Relaxed structures: AlPS4

Biaxial strain was applied to AlPS4 in the (001) plane. Positive strain is tensile. Indices refer to the conventional cell of the ordered crystal (I222). The atoms and the rest of the lattice relaxed, so that the only stress is the imposed one.

AlPS4 (I222), relaxed in LDA (GPAW) (doubtful: it relaxed to a cell whose proportions differ from the given one's by over 8%):
{"group": "I222", "cell": {"a": 5.627, "b": 5.719, "c": 8.376}, "sites": [["Al", "2b", 0, 0.5, 0.5], ["P", "2a", 0, 0, 0], ["S", "8k", 0.2237, 0.2075, 0.1327]]}

AlPS4 (I222), +0.8% biaxial strain in the (001) plane, relaxed in r2SCAN+D3(BJ) (VASP):
{"group": "I222", "cell": {"a": 5.655, "b": 5.678, "c": 9.088}, "sites": [["Al", "2d", 0, 0.5, 0], ["P", "2a", 0, 0, 0], ["S", "8k", 0.2058, 0.2229, 0.8769]]}

AlPS4 (I222), +0.8% biaxial strain in the (001) plane, relaxed in rev-vdW-DF2 (VASP):
{"group": "I222", "cell": {"a": 5.616, "b": 5.729, "c": 9.041}, "sites": [["Al", "2d", 0, 0.5, 0], ["P", "2a", 0, 0, 0], ["S", "8k", 0.21, 0.2234, 0.8754]]}

AlPS4 (I222), +0.8% biaxial strain in the (001) plane, relaxed in LDA (CP2K):
{"group": "I222", "cell": {"a": 5.504, "b": 5.637, "c": 8.771}, "sites": [["Al", "2d", 0, 0.5, 0], ["P", "2a", 0, 0, 0], ["S", "8k", 0.2129, 0.2237, 0.8729]]}

AlPS4 (I222), +1.6% biaxial strain in the (001) plane, relaxed in r2SCAN+D3(BJ) (VASP):
{"group": "I222", "cell": {"a": 5.7, "b": 5.723, "c": 8.998}, "sites": [["Al", "2d", 0, 0.5, 0], ["P", "2a", 0, 0, 0], ["S", "8k", 0.2042, 0.2228, 0.8765]]}

AlPS4 (I222), +1.6% biaxial strain in the (001) plane, relaxed in rev-vdW-DF2 (VASP):
{"group": "I222", "cell": {"a": 5.66, "b": 5.774, "c": 8.952}, "sites": [["Al", "2d", 0, 0.5, 0], ["P", "2a", 0, 0, 0], ["S", "8k", 0.2085, 0.2232, 0.8751]]}

AlPS4 (I222), +1.6% biaxial strain in the (001) plane, relaxed in LDA (CP2K):
{"group": "I222", "cell": {"a": 5.548, "b": 5.682, "c": 8.683}, "sites": [["Al", "2d", 0, 0.5, 0], ["P", "2a", 0, 0, 0], ["S", "8k", 0.2114, 0.2236, 0.8725]]}

AlPS4 (I222), +2.4% biaxial strain in the (001) plane, relaxed in r2SCAN+D3(BJ) (VASP):
{"group": "I222", "cell": {"a": 5.745, "b": 5.768, "c": 8.908}, "sites": [["Al", "2d", 0, 0.5, 0], ["P", "2a", 0, 0, 0], ["S", "8k", 0.2026, 0.2226, 0.876]]}

AlPS4 (I222), +2.4% biaxial strain in the (001) plane, relaxed in rev-vdW-DF2 (VASP):
{"group": "I222", "cell": {"a": 5.705, "b": 5.82, "c": 8.862}, "sites": [["Al", "2d", 0, 0.5, 0], ["P", "2a", 0, 0, 0], ["S", "8k", 0.207, 0.2231, 0.8747]]}

AlPS4 (I222), +2.4% biaxial strain in the (001) plane, relaxed in LDA (GPAW) (doubtful: it relaxed to a cell whose proportions differ from the given one's by over 8%):
{"group": "I222", "cell": {"a": 5.761, "b": 5.831, "c": 8.144}, "sites": [["Al", "2b", 0, 0.5, 0.5], ["P", "2a", 0, 0, 0], ["S", "8k", 0.2232, 0.2029, 0.1341]]}

AlPS4 (I222), +2.4% biaxial strain in the (001) plane, other dimensions held, relaxed in r2SCAN+D3(BJ) (VASP):
{"group": "I222", "cell": {"a": 5.745, "b": 5.768, "c": 9.181}, "sites": [["Al", "2d", 0, 0.5, 0], ["P", "2a", 0, 0, 0], ["S", "8k", 0.201, 0.2226, 0.8785]]}

AlPS4 (I222), +2.4% biaxial strain in the (001) plane, other dimensions held, relaxed in rev-vdW-DF2 (VASP):
{"group": "I222", "cell": {"a": 5.705, "b": 5.82, "c": 9.131}, "sites": [["Al", "2d", 0, 0.5, 0], ["P", "2a", 0, 0, 0], ["S", "8k", 0.2052, 0.2231, 0.877]]}

AlPS4 (I222), +2.4% biaxial strain in the (001) plane, other dimensions held, relaxed in LDA (CP2K):
{"group": "I222", "cell": {"a": 5.591, "b": 5.727, "c": 8.86}, "sites": [["Al", "2d", 0, 0.5, 0], ["P", "2a", 0, 0, 0], ["S", "8k", 0.2078, 0.2234, 0.8744]]}
